Relaxed structures: CsRbLi4I6

In CsRbLi4I6, every I atom was replaced by Cl or Br. Each began in the structure of CsRbLi4I6, and the atoms and the lattice relaxed within its symmetry.

CsRbLi4I6 (C2/m), unstable to distortion according to a learned potential, relaxed in PBEsol (SIESTA):
{"group": "C2/m", "cell": {"a": 7.651, "b": 14.881, "c": 7.651, "beta": 103.84}, "sites": [["Cs", "2a", 0, 0, 0], ["I", "2b", 0, 0.5, 0], ["I", "2c", 0, 0, 0.5], ["I", "8j", 0.2456, 0.2988, 0.7481], ["Li", "4g", 0, 0.3089, 0], ["Li", "4h", 0, 0.1899, 0.5], ["Rb", "2d", 0, 0.5, 0.5]]}

CsRbLi4Cl6 (C2/m), unstable to distortion according to a learned potential, relaxed in PBE (GPAW):
{"group": "C2/m", "cell": {"a": 6.888, "b": 12.593, "c": 6.886, "beta": 100.58}, "sites": [["Cl", "2b", 0, 0.5, 0], ["Cl", "2c", 0, 0, 0.5], ["Cl", "8j", 0.2409, 0.2796, 0.7489], ["Cs", "2a", 0, 0, 0], ["Li", "4g", 0, 0.3084, 0], ["Li", "4h", 0, 0.1909, 0.5], ["Rb", "2d", 0, 0.5, 0.5]]}

CsRbLi4Cl6 (C2/m), unstable to distortion according to a learned potential, relaxed in PBEsol (SIESTA):
{"group": "C2/m", "cell": {"a": 6.726, "b": 12.587, "c": 6.726, "beta": 99.92}, "sites": [["Cl", "2b", 0, 0.5, 0], ["Cl", "2c", 0, 0, 0.5], ["Cl", "8j", 0.2443, 0.286, 0.7484], ["Cs", "2a", 0, 0, 0], ["Li", "4g", 0, 0.3079, 0], ["Li", "4h", 0, 0.1914, 0.5], ["Rb", "2d", 0, 0.5, 0.5]]}

CsRbLi4Br6 (C2/m), unstable to distortion according to a learned potential, relaxed in PBEsol (SIESTA):
{"group": "C2/m", "cell": {"a": 7.097, "b": 13.543, "c": 7.097, "beta": 101.79}, "sites": [["Br", "2b", 0, 0.5, 0], ["Br", "2c", 0, 0, 0.5], ["Br", "8j", 0.2453, 0.2927, 0.7482], ["Cs", "2a", 0, 0, 0], ["Li", "4g", 0, 0.3083, 0], ["Li", "4h", 0, 0.1908, 0.5], ["Rb", "2d", 0, 0.5, 0.5]]}
